Orthorhombic Nb2VW3 from first principles

Nb2VW3 was derived from Ta2VW3 (Cmmm; itself made from TaW by substitution) by replacing Ta by Nb.

We optimised the atoms and lattice with plane-wave PBEsol in VASP, keeping the symmetry. For comparison we relaxed it with the machine-learned potential SevenNet-0.

Computing times, on virtual CPUs of a shared server
Method | k-points | One run
PBEsol (VASP) | 15×15×3 | not given
r2SCAN (GPAW) | 15×15×3 | 7.4 min on 8 CPUs
SevenNet-0 | n/a | under 1 s on 1 CPU
One run is the wall time to compute the 6-atom cell from scratch, at fixed geometry with those k-points, plus any analysis of its bands, orbitals and charges, which differs between methods.

The density of states is a broadened average over interpolated bands, and can be 20% or more from the value at the Fermi level itself.

The crystal is orthorhombic (Cmmm). Its primitive cell in JSON:
{"lattice_angstrom": [[1.5783, -2.2465, 0.0], [1.5783, 2.2465, 0.0], [0.0, 0.0, 13.3188]], "species": ["V", "Nb", "Nb", "W", "W", "W"], "fractional": [[0.0, 0.0, 0.0], [0.0, 0.0, 0.3276], [0.0, 0.0, 0.6724], [0.5, 0.5, 0.1552], [0.5, 0.5, 0.5], [0.5, 0.5, 0.8448]]}

At 0 K, SevenNet-0 finds no imaginary vibration in a supercell of 24 atoms.

Property | Method and value
Formation energy (eV/atom) | PBEsol gives −0.057, SevenNet-0 gives −0.162
Volume per atom (Å³) | PBEsol gives 15.74, SevenNet-0 gives 16.42
Bulk modulus (GPa) | SevenNet-0 gives 249
Density of states at E_F (states/eV per atom) | PBEsol gives 0.69

It has no band gap in PBEsol, and the states at the Fermi level are mainly W d, V d and Nb d.